Relaxed structures: TiAl2

The outermost plane of Al on both faces of a (010) film of TiAl2 was replaced by Si, Co or Ir. The film has 12 atoms in its cell. They relaxed, at the in-plane lattice that an earlier step gave it.

A (010) film of TiAl2, about 12 Å thick, with Si for the outermost Al, relaxed in PBEsol (VASP):
12
Lattice="3.9732 0 0 0 3.9049 0 0 0 23.265" pbc="T T F"
Si 1.987 0 6.627
Ti 0 1.952 6.763
Al 0 0 8.619
Al 1.987 1.952 8.613
Ti 0 1.952 10.496
Al 1.987 0 10.704
Al 1.987 1.952 12.561
Ti 0 0 12.769
Al 0 1.952 14.646
Al 1.987 0 14.652
Ti 0 0 16.502
Si 1.987 1.952 16.638

A (010) film of TiAl2, about 12 Å thick, with Co for the outermost Al, relaxed in PBEsol (VASP):
12
Lattice="3.9732 0 0 0 3.9049 0 0 0 23.265" pbc="T T F"
Ti 0 1.952 6.655
Co 1.987 0 7.001
Al 0 0 8.517
Al 1.987 1.952 8.513
Ti 0 1.952 10.533
Al 1.987 0 10.662
Al 1.987 1.952 12.603
Ti 0 0 12.732
Al 0 1.952 14.748
Al 1.987 0 14.752
Co 1.987 1.952 16.264
Ti 0 0 16.61
